Computed properties of HfNbMo6 (P4/mmm)

This crystal was built from TiNbMo6 (P4/mmm) by replacing Ti by Hf.

Method
r2SCAN: meta-GGA DFT (our DFT code), gave the structure
PBEsol: plane-wave DFT (our DFT code), relaxed for itself

Computing times, on virtual CPUs of a shared AMD EPYC server
Method | k-points | One run
r2SCAN (our DFT code) | 8×8×6 | 50 s on 1 CPU
PBEsol (our DFT code) | 8×8×6 | 30 s on 1 CPU
OFR2 (VASP) | 8×8×6 | not given
SCAN (VASP) | 8×8×6 | not given
HSE06 (our DFT code) | 7×7×5 | 50 s on 6 CPUs
One run is the wall time to compute the 8-atom cell from scratch, at fixed geometry with those k-points, plus any analysis of its bands, orbitals and charges, which differs between methods.

The resistivity is only the part that phonons cause in a perfect, ordered crystal, by the Boltzmann equation with harmonic phonons and no thermal expansion. In tests, half of 74 compounds measured 1.1 to 2 times r2SCAN's value, or 1.2 to 2.1 times PBEsol's, in part from their defects. A quarter measured more, carbides often several times as much, and a few about a third less than was computed. Spin-orbit coupling is left out, and can matter with Hf: in tests with Ta, W, Re, Ir and Pt, leaving it out put the resistivity 4 to 36% low. The mean over directions is the inverse of the mean conductivity, and is near a polycrystal's value.

Structure
The crystal is tetragonal (P4/mmm). Its primitive cell in JSON:
{"lattice_angstrom": [[4.5255, 0.0, 0.0], [0.0, 4.5255, 0.0], [0.0, 0.0, 6.3949]], "species": ["Hf", "Nb", "Mo", "Mo", "Mo", "Mo", "Mo", "Mo"], "fractional": [[0.0, 0.0, 0.0], [0.5, 0.5, 0.5], [0.0, 0.0, 0.5], [0.5, 0.5, 0.0], [0.0, 0.5, 0.2542], [0.0, 0.5, 0.7458], [0.5, 0.0, 0.2542], [0.5, 0.0, 0.7458]]}

Properties
Formation energy (eV/atom): r2SCAN gives −0.062, PBEsol gives −0.071
Volume per atom (Å³): r2SCAN gives 16.37, PBEsol gives 16.02
Resistivity from phonons at 300 K (mean over directions), in μΩ cm: r2SCAN gives 6.54, PBEsol gives 6.31
Bulk modulus (GPa): PBEsol gives 241

It has no band gap in r2SCAN, and the states at the Fermi level are mainly Mo d. It has none in HSE06 either.

Stability
At 0 K, r2SCAN finds no imaginary vibration in a supercell of 144 atoms.